Relaxed structures from a DFT study of C on N's site in BN (F-43m)

They can include metastable forms and reference structures, such as a clean host or a free molecule. Learned potentials proposed many of the starting structures, and made any amorphous part.

A periodic cell (B64CN63, charge +2, net moment 1 μB), relaxed in DD-RSH-CAM:
128
Lattice="-7.2194 0 7.2194 0 7.2194 7.2194 -7.2194 7.2194 0" pbc="T T T"
B -1.82 0.01 1.808
B -0.054 1.865 1.815
B -1.818 3.623 1.807
B -3.595 5.398 1.806
B -5.359 7.157 1.815
N -2.711 2.707 2.709
N -4.509 4.505 2.709
N -6.316 6.3 2.718
N -8.133 8.119 2.716
B -1.812 1.816 3.614
B -3.607 3.61 3.602
B -0.01 3.619 3.614
B -9.023 5.413 3.611
B -5.403 5.403 3.614
B -7.215 7.22 3.615
B -3.601 7.205 3.614
B -5.417 9.02 3.615
N -4.512 2.705 4.513
N -6.314 4.508 4.514
N -2.706 4.511 4.513
N -8.121 6.315 4.511
N -4.508 6.313 4.514
N -9.929 8.121 4.514
N -6.316 8.12 4.511
N -8.124 9.928 4.513
B -3.591 1.819 5.393
B -9.024 3.609 5.415
B -5.4 3.626 5.394
B -1.804 3.608 5.405
B -10.827 5.412 5.415
B -7.216 5.417 5.417
B -3.609 5.413 5.405
B -0.013 5.395 5.394
B -9.02 7.22 5.417
B -5.414 7.219 5.418
B -1.821 7.202 5.393
B -7.218 9.022 5.418
B -3.612 9.021 5.417
B -5.415 10.824 5.417
N -6.318 2.702 6.324
N -8.12 4.511 6.315
N -4.511 4.511 6.318
N -9.926 6.316 6.315
N -6.315 6.316 6.316
N -2.706 6.316 6.318
N -11.738 8.116 6.326
N -8.121 8.121 6.317
N -4.511 8.12 6.316
N -9.926 9.925 6.318
N -6.317 9.925 6.316
N -8.121 11.73 6.318
B -5.328 1.893 7.116
B -0.086 7.129 7.116
B -7.223 3.627 7.226
B -3.593 3.625 7.19
B -9.022 5.415 7.219
B -5.417 5.423 7.222
B -1.82 5.396 7.19
B -10.812 7.213 7.227
B -7.217 7.219 7.22
B -3.617 7.222 7.222
B -9.015 9.019 7.222
B -5.415 9.021 7.22
B -1.82 9.028 7.226
B -7.215 10.818 7.222
B -3.611 10.826 7.219
B -5.409 12.614 7.226
N -8.143 2.729 8.124
N -9.926 4.511 8.122
N -6.317 4.516 8.122
N -11.708 6.292 8.124
N -8.121 6.316 8.12
N -4.511 6.316 8.122
N -9.922 8.119 8.122
N -6.316 8.12 8.121
N -2.71 8.122 8.122
N -11.742 9.915 8.135
N -8.121 9.924 8.122
N -4.511 9.925 8.12
N -9.926 11.73 8.127
N -6.315 11.725 8.122
N -8.11 13.545 8.136
C -13.534 8.119 8.248
B -5.425 3.626 9.028
B -7.221 5.421 9.023
B -3.615 5.42 9.025
B -9.016 7.216 9.024
B -5.416 7.221 9.022
B -10.813 9.011 9.028
B -7.216 9.02 9.022
B -3.616 9.025 9.023
B -9.018 10.821 9.025
B -5.411 10.819 9.023
B -7.207 12.615 9.029
N -8.122 4.516 9.929
N -9.921 6.314 9.929
N -6.317 6.317 9.926
N -11.717 8.122 9.937
N -8.12 8.119 9.926
N -4.512 8.121 9.926
N -13.535 9.94 9.936
N -9.925 9.925 9.928
N -6.315 9.924 9.926
N -11.731 11.731 9.928
N -8.121 11.728 9.928
N -9.926 13.535 9.928
B -9.025 5.411 10.821
B -5.417 5.419 10.827
B -7.217 7.219 10.819
B -3.614 7.221 10.827
B -9.019 9.019 10.827
B -5.415 9.021 10.819
B -10.828 10.827 10.83
B -7.215 10.822 10.827
N -8.12 6.316 11.733
N -9.923 8.119 11.734
N -6.316 8.12 11.73
N -11.73 9.926 11.731
N -8.119 9.924 11.734
N -13.537 11.733 11.733
N -9.926 11.73 11.731
N -11.732 13.536 11.734
B -5.417 7.221 12.617
B -7.215 9.02 12.617
N -8.114 8.124 13.545
N -9.925 9.924 13.535
N -11.732 11.729 13.534
N -13.533 13.539 13.544
